Relaxed structures: YPd3Al2

In YPd3Al2, one Pd atom in 24 (4-fold site) was replaced by Co or Zn. All runs used one cell of 48 atoms, in which the atoms and the lattice relaxed.

YPd3Al2 (P63/mmc), relaxed in r2SCAN:
{"group": "P6_3/mmc", "cell": {"a": 4.329, "c": 12.692}, "sites": [["Al", "4f", "1/3", "2/3", 0.0731], ["Pd", "2a", 0, 0, 0], ["Pd", "4f", "1/3", "2/3", 0.6264], ["Y", "2b", 0, 0, 0.25]]}

YPd3Al2 (P63/mmc), relaxed in PBEsol:
{"group": "P6_3/mmc", "cell": {"a": 4.316, "c": 12.505}, "sites": [["Al", "4f", "1/3", "2/3", 0.0756], ["Pd", "2a", 0, 0, 0], ["Pd", "4f", "1/3", "2/3", 0.6269], ["Y", "2b", 0, 0, 0.25]]}

Co substituting for Pd (4-fold site) in YPd3Al2 (P63/mmc), 1 in 24, relaxed in r2SCAN:
{"group": "P3m1", "cell": {"a": 8.634, "c": 12.675}, "sites": [["Al", "1a", 0, 0, 0.5749], ["Al", "1a", 0, 0, 0.9306], ["Al", "1c", "2/3", "1/3", 0.0757], ["Al", "1c", "2/3", "1/3", 0.4228], ["Al", "3d", 0.0006, 0.5003, 0.9279], ["Al", "3d", 0.1613, 0.3226, 0.0762], ["Al", "3d", 0.1673, 0.3347, 0.4271], ["Al", "3d", 0.5002, 0.0004, 0.5717], ["Co", "1a", 0, 0, 0.1215], ["Pd", "1a", 0, 0, 0.3768], ["Pd", "1b", "1/3", "2/3", 0.0022], ["Pd", "1b", "1/3", "2/3", 0.4999], ["Pd", "1c", "2/3", "1/3", 0.6246], ["Pd", "1c", "2/3", "1/3", 0.8755], ["Pd", "3d", 0.0001, 0.5, 0.1266], ["Pd", "3d", 0.1668, 0.3336, 0.6268], ["Pd", "3d", 0.1671, 0.3342, 0.8747], ["Pd", "3d", 0.3323, 0.1662, 0.9999], ["Pd", "3d", 0.3336, 0.1668, 0.4995], ["Pd", "3d", 0.5003, 0.0005, 0.3716], ["Y", "1b", "1/3", "2/3", 0.2491], ["Y", "1b", "1/3", "2/3", 0.7507], ["Y", "3d", 0.3195, 0.1598, 0.246], ["Y", "3d", 0.3342, 0.1671, 0.7506]]}

Co substituting for Pd (4-fold site) in YPd3Al2 (P63/mmc), 1 in 24, relaxed in PBEsol:
{"group": "P3m1", "cell": {"a": 8.608, "c": 12.496}, "sites": [["Al", "1a", 0, 0, 0.5775], ["Al", "1a", 0, 0, 0.9286], ["Al", "1c", "2/3", "1/3", 0.0785], ["Al", "1c", "2/3", "1/3", 0.4203], ["Al", "3d", 0.0007, 0.5003, 0.9255], ["Al", "3d", 0.1616, 0.3232, 0.0781], ["Al", "3d", 0.1674, 0.3348, 0.4247], ["Al", "3d", 0.5002, 0.0003, 0.5741], ["Co", "1a", 0, 0, 0.1226], ["Pd", "1a", 0, 0, 0.3764], ["Pd", "1b", "1/3", "2/3", 0.002], ["Pd", "1b", "1/3", "2/3", 0.4999], ["Pd", "1c", "2/3", "1/3", 0.6251], ["Pd", "1c", "2/3", "1/3", 0.8751], ["Pd", "3d", 0.0002, 0.5001, 0.1271], ["Pd", "3d", 0.1668, 0.3336, 0.6273], ["Pd", "3d", 0.1669, 0.3339, 0.8739], ["Pd", "3d", 0.3324, 0.1662, 0.9999], ["Pd", "3d", 0.3335, 0.1668, 0.4996], ["Pd", "3d", 0.5003, 0.0005, 0.3711], ["Y", "1b", "1/3", "2/3", 0.249], ["Y", "1b", "1/3", "2/3", 0.7506], ["Y", "3d", 0.3197, 0.1599, 0.2464], ["Y", "3d", 0.3344, 0.1672, 0.7505]]}

Zn substituting for Pd (4-fold site) in YPd3Al2 (P63/mmc), 1 in 24, relaxed in r2SCAN:
{"group": "P3m1", "cell": {"a": 8.659, "c": 12.703}, "sites": [["Al", "1a", 0, 0, 0.5698], ["Al", "1a", 0, 0, 0.9234], ["Al", "1c", "2/3", "1/3", 0.0708], ["Al", "1c", "2/3", "1/3", 0.4289], ["Al", "3d", 0, 0.5, 0.5742], ["Al", "3d", 0.166, 0.3321, 0.4261], ["Al", "3d", 0.1685, 0.3371, 0.0725], ["Al", "3d", 0.5006, 0.0012, 0.9265], ["Pd", "1a", 0, 0, 0.3681], ["Pd", "1b", "1/3", "2/3", 0.4995], ["Pd", "1b", "1/3", "2/3", 0.9982], ["Pd", "1c", "2/3", "1/3", 0.6265], ["Pd", "1c", "2/3", "1/3", 0.8728], ["Pd", "3d", 0.0001, 0.5, 0.3752], ["Pd", "3d", 0.1665, 0.333, 0.8729], ["Pd", "3d", 0.1667, 0.3334, 0.6258], ["Pd", "3d", 0.3274, 0.1637, 0.0024], ["Pd", "3d", 0.3324, 0.1662, 0.4998], ["Pd", "3d", 0.5002, 0.0003, 0.1259], ["Y", "1b", "1/3", "2/3", 0.2494], ["Y", "1b", "1/3", "2/3", 0.7501], ["Y", "3d", 0.3331, 0.1665, 0.7501], ["Y", "3d", 0.3409, 0.1705, 0.2515], ["Zn", "1a", 0, 0, 0.1345]]}

Zn substituting for Pd (4-fold site) in YPd3Al2 (P63/mmc), 1 in 24, relaxed in PBEsol:
{"group": "P3m1", "cell": {"a": 8.638, "c": 12.502}, "sites": [["Al", "1a", 0, 0, 0.5722], ["Al", "1a", 0, 0, 0.9217], ["Al", "1c", "2/3", "1/3", 0.0728], ["Al", "1c", "2/3", "1/3", 0.4271], ["Al", "3d", 0.0001, 0.5, 0.577], ["Al", "3d", 0.166, 0.332, 0.423], ["Al", "3d", 0.1683, 0.3366, 0.0753], ["Al", "3d", 0.5006, 0.0011, 0.9234], ["Pd", "1a", 0, 0, 0.3668], ["Pd", "1b", "1/3", "2/3", 0.4994], ["Pd", "1b", "1/3", "2/3", 0.9984], ["Pd", "1c", "2/3", "1/3", 0.6276], ["Pd", "1c", "2/3", "1/3", 0.8716], ["Pd", "3d", 0.1664, 0.3329, 0.8725], ["Pd", "3d", 0.1666, 0.3333, 0.6261], ["Pd", "3d", 0.3279, 0.1639, 0.0021], ["Pd", "3d", 0.3323, 0.1662, 0.4998], ["Pd", "3d", 0.5, 0, 0.3749], ["Pd", "3d", 0.5002, 0.0004, 0.1261], ["Y", "1b", "1/3", "2/3", 0.2495], ["Y", "1b", "1/3", "2/3", 0.75], ["Y", "3d", 0.3324, 0.1662, 0.75], ["Y", "3d", 0.3423, 0.1711, 0.2515], ["Zn", "1a", 0, 0, 0.1372]]}
